Relaxed structures: YCuNiGe2

In YCuNiGe2, every Cu atom was replaced by Zn, Ag or Au. Each began in the structure of YCuNiGe2, and the atoms and the lattice relaxed within its symmetry.

YCuNiGe2 (I-4m2), relaxed in r2SCAN:
{"group": "I-4m2", "cell": {"a": 4.042, "c": 9.954}, "sites": [["Cu", "2c", 0, 0.5, 0.25], ["Ge", "4e", 0, 0, 0.3751], ["Ni", "2d", 0, 0.5, 0.75], ["Y", "2a", 0, 0, 0]]}

YAgNiGe2 (I-4m2), relaxed in PBEsol:
{"group": "I-4m2", "cell": {"a": 4.084, "c": 10.371}, "sites": [["Ag", "2c", 0, 0.5, 0.25], ["Ge", "4e", 0, 0, 0.3833], ["Ni", "2d", 0, 0.5, 0.75], ["Y", "2a", 0, 0, 0]]}

YAuNiGe2 (I-4m2), relaxed in PBEsol:
{"group": "I-4m2", "cell": {"a": 4.12, "c": 10.263}, "sites": [["Au", "2c", 0, 0.5, 0.25], ["Ge", "4e", 0, 0, 0.3824], ["Ni", "2d", 0, 0.5, 0.75], ["Y", "2a", 0, 0, 0]]}

YAuNiGe2 (I-4m2), held on the lattice of YCuNiGe2, relaxed in r2SCAN:
{"group": "I-4m2", "cell": {"a": 4.042, "c": 9.954}, "sites": [["Au", "2c", 0, 0.5, 0.25], ["Ge", "4e", 0, 0, 0.3833], ["Ni", "2d", 0, 0.5, 0.75], ["Y", "2a", 0, 0, 0]]}

YAuNiGe2 (I-4m2), held on the lattice of YCuNiGe2, relaxed in PBEsol:
{"group": "I-4m2", "cell": {"a": 4.009, "c": 9.915}, "sites": [["Au", "2c", 0, 0.5, 0.25], ["Ge", "4e", 0, 0, 0.3836], ["Ni", "2d", 0, 0.5, 0.75], ["Y", "2a", 0, 0, 0]]}
